Relaxed structures: BaBe2N2

Films of BaBe2N2 with (101) faces were cut to different thicknesses. Each has the bulk's composition, and bare surfaces. The in-plane lattice was held at the bulk's, and all atoms relaxed.

BaBe2N2 (I4/mcm), relaxed in HSE06 (VASP):
{"group": "I4/mcm", "cell": {"a": 5.632, "c": 8.39}, "sites": [["Ba", "4a", 0, 0, 0.25], ["Be", "8h", 0.1284, 0.3716, 0.5], ["N", "8h", 0.1663, 0.3337, 0]]}

The (101) surface of BaBe2N2 (I4/mcm), 4.7 Å film, relaxed in HSE06 (VASP):
10
Lattice="5.6325 0 0 -2.8162 5.0523 0 0 0 16.4653" pbc="T T F"
Ba 2.488 3.616 6.654
N 3.638 0.333 7.179
Be 2.18 0.581 7.152
N 0.758 0.907 7.433
Be 4.832 1.225 7.738
Be 0.801 1.985 8.727
N -0.758 2.304 9.032
Be 3.453 2.63 9.314
N 1.994 2.877 9.286
Ba 0.328 4.647 9.811

The (101) surface of BaBe2N2 (I4/mcm), 4.7 Å film, relaxed in PBEsol (VASP):
10
Lattice="5.6419 0 0 -2.821 5.0046 0 0 0 16.4653" pbc="T T F"
Ba 2.485 3.566 6.655
N 3.639 0.298 7.214
Be 2.174 0.55 7.152
N 0.746 0.899 7.41
Be 4.832 1.212 7.748
Be 0.81 1.969 8.717
N -0.746 2.281 9.055
Be 3.468 2.63 9.313
N 2.003 2.882 9.251
Ba 0.336 4.619 9.81

The (101) surface of BaBe2N2 (I4/mcm), 4.7 Å film, relaxed in r2SCAN (VASP):
10
Lattice="5.6449 0 0 -2.8225 5.0739 0 0 0 16.4653" pbc="T T F"
Ba 2.5 3.624 6.642
Be 2.185 0.576 7.147
N 3.646 0.334 7.178
N 0.765 0.91 7.439
Be 4.846 1.224 7.733
Be 0.799 2.001 8.732
N -0.765 2.315 9.026
Be 3.46 2.649 9.318
N 1.999 2.891 9.287
Ba 0.323 4.674 9.823

The (101) surface of BaBe2N2 (I4/mcm), 7.0 Å film, relaxed in HSE06 (VASP):
15
Lattice="5.6325 0 0 -2.8162 5.0523 0 0 0 18.7954" pbc="T T F"
N 3.731 0.527 6.786
Be 2.248 0.702 6.83
Ba 2.644 3.592 6.837
N 0.901 1.01 7.472
Be -0.737 1.326 7.583
Be 0.731 1.994 8.887
N -0.894 2.243 8.978
Ba 0.081 4.934 9.398
N 1.922 2.573 9.818
Be 3.547 2.822 9.908
Be 2.08 3.49 11.213
N -1.915 3.806 11.324
Ba -0.173 1.224 11.958
Be -0.568 4.114 11.966
N 0.915 4.289 12.009

The (101) surface of BaBe2N2 (I4/mcm), 7.0 Å film, relaxed in PBEsol (VASP):
15
Lattice="5.6419 0 0 -2.821 5.0046 0 0 0 18.7954" pbc="T T F"
N 3.737 0.483 6.803
Be 2.244 0.632 6.82
Ba 2.652 3.498 6.888
N 0.902 0.96 7.485
Be 4.909 1.282 7.586
Be 0.732 1.959 8.887
N -0.897 2.21 8.987
Ba 0.084 4.888 9.398
N 1.924 2.56 9.809
Be 3.553 2.812 9.908
Be 2.088 3.488 11.209
N -1.919 3.81 11.311
Ba -0.169 1.272 11.907
Be -0.577 4.138 11.975
N 0.917 4.287 11.992

The (101) surface of BaBe2N2 (I4/mcm), 7.0 Å film, relaxed in r2SCAN (VASP):
15
Lattice="5.6449 0 0 -2.8225 5.0739 0 0 0 18.7954" pbc="T T F"
N 3.734 0.547 6.782
Be 2.249 0.709 6.825
Ba 2.653 3.61 6.815
N 0.902 1.014 7.468
Be -0.736 1.337 7.575
Be 0.733 2.005 8.891
N -0.895 2.26 8.973
Ba 0.087 4.955 9.398
N 1.928 2.577 9.823
Be 3.555 2.832 9.904
Be 2.087 3.5 11.221
N -1.921 3.822 11.327
Ba -0.169 1.226 11.981
Be -0.573 4.127 11.971
N 0.912 4.29 12.013

The (101) surface of BaBe2N2 (I4/mcm), 9.3 Å film, relaxed in HSE06 (VASP):
20
Lattice="5.6325 0 0 -2.8162 5.0523 0 0 0 21.1254" pbc="T T F"
N 3.711 0.471 6.935
Be 2.243 0.714 6.939
Ba 2.695 3.627 6.89
N 0.88 1.069 7.509
Be 4.866 1.357 7.621
Be 0.724 2.186 8.763
N -0.913 2.436 8.887
Ba 0.043 4.981 9.572
N 1.89 2.835 9.693
Be 3.53 2.922 9.881
Be 2.103 3.499 11.245
N -1.89 3.586 11.432
Ba -0.043 1.44 11.553
N 0.913 3.985 12.238
Be -0.724 4.236 12.362
Be 3.582 0.012 13.505
N 1.936 0.3 13.616
Be 0.573 0.655 14.186
N 4.738 0.898 14.191
Ba 2.938 2.795 14.236

The (101) surface of BaBe2N2 (I4/mcm), 9.3 Å film, relaxed in PBEsol (VASP):
20
Lattice="5.6419 0 0 -2.821 5.0046 0 0 0 21.1254" pbc="T T F"
Ba 2.712 3.542 6.938
N 3.718 0.414 6.98
Be 2.241 0.646 6.953
N 0.879 1.025 7.532
Be 4.878 1.316 7.636
Be 0.721 2.174 8.759
N -0.916 2.428 8.883
Ba 0.042 4.953 9.594
N 1.896 2.835 9.674
Be 3.539 2.905 9.883
Be 2.103 3.456 11.243
Ba -0.042 1.408 11.531
N -1.896 3.526 11.451
N 0.916 3.933 12.242
Be -0.721 4.187 12.366
Be 3.584 0.041 13.489
N 1.942 0.332 13.593
N 4.745 0.942 14.145
Be 0.58 0.711 14.173
Ba 2.93 2.819 14.187

The (101) surface of BaBe2N2 (I4/mcm), 9.3 Å film, relaxed in r2SCAN (VASP):
20
Lattice="5.6449 0 0 -2.8225 5.0739 0 0 0 21.1254" pbc="T T F"
N 3.713 0.492 6.94
Be 2.243 0.731 6.941
Ba 2.707 3.657 6.871
N 0.879 1.089 7.504
Be 4.876 1.378 7.615
Be 0.725 2.22 8.753
N -0.915 2.471 8.876
Ba 0.043 5.018 9.583
N 1.896 2.868 9.682
Be 3.537 2.945 9.872
Be 2.108 3.504 11.253
N -1.896 3.581 11.444
Ba -0.043 1.431 11.542
N 0.915 3.978 12.25
Be -0.725 4.228 12.373
Be 0.769 5.071 13.51
N 1.944 0.286 13.621
Be 0.579 0.644 14.185
N 4.754 0.883 14.185
Ba 2.938 2.792 14.255
